Crystal record: Mg2Zn2Se3Te (Cm)

Mg2Zn2Se3Te was built from Mg2Cd2Se3Te (Cm; itself made from CdSe by substitution) by replacing Cd by Zn.

Structure relaxed by PBE in the program VASP. Also run on that structure: the hybrid HSE06@PBE (GPAW). Relaxed separately: the machine-learned potential PET-MAD-S 1.6.

Computing times, on virtual CPUs of a shared server
Method | k-points | One run
PBE (VASP) | 6×6×3 | not given
HSE06@PBE (GPAW) | 3×3×2 | 4.3 min on 2 CPUs
PET-MAD-S 1.6 | n/a | under 1 s on 1 CPU
One run is the wall time to compute the 8-atom cell from scratch, at fixed geometry with those k-points, plus any analysis of its bands, orbitals and charges, which differs between methods.

Spin-orbit coupling is left out of the properties listed below, though the crystal holds Te.

data_Mg2Zn2Se3Te
_symmetry_space_group_name_H-M 'Cm'
_symmetry_Int_Tables_number 8
_cell_length_a 13.959
_cell_length_b 4.237
_cell_length_c 7.355
_cell_angle_alpha 90
_cell_angle_beta 99.7
_cell_angle_gamma 90
loop_
_atom_site_label
_atom_site_fract_x
_atom_site_fract_y
_atom_site_fract_z
Mg1 0.4897 0 0.5002
Mg2 0.7514 0 0.2283
Se1 0.4382 0 0.828
Se2 0.9389 0 0.3006
Se3 0.1823 0 0.0538
Zn1 0.0003 0 0.9982
Zn2 0.2564 0 0.7691
Te1 0.6929 0 0.5719

Mg has 3 Se at 2.58 to 2.63 and 1 Te at 2.78 to 2.80 Å.

Property | Method and value
Band gap (eV) | PBE gives 1.40, HSE06@PBE gives 2.24
Formation energy (eV/atom) | PBE gives −0.882, PET-MAD-S 1.6 gives −1.064
Volume per atom (Å³) | PBE gives 26.80, PET-MAD-S 1.6 gives 26.03
Bulk modulus (GPa) | PET-MAD-S 1.6 gives 50
Harmonic-mean electron mass (m_e) | PBE gives 0.143
Harmonic-mean hole mass (m_e) | PBE gives 0.33
Highest TO phonon at Γ (cm⁻¹) | PBE gives 289, PET-MAD-S 1.6 gives 305

In PBE the gap is direct; the valence edge is mainly Te p and Se p; the conduction edge is mainly Zn s and Se s.

At 0 K, PBE finds no imaginary vibration at the zone centre.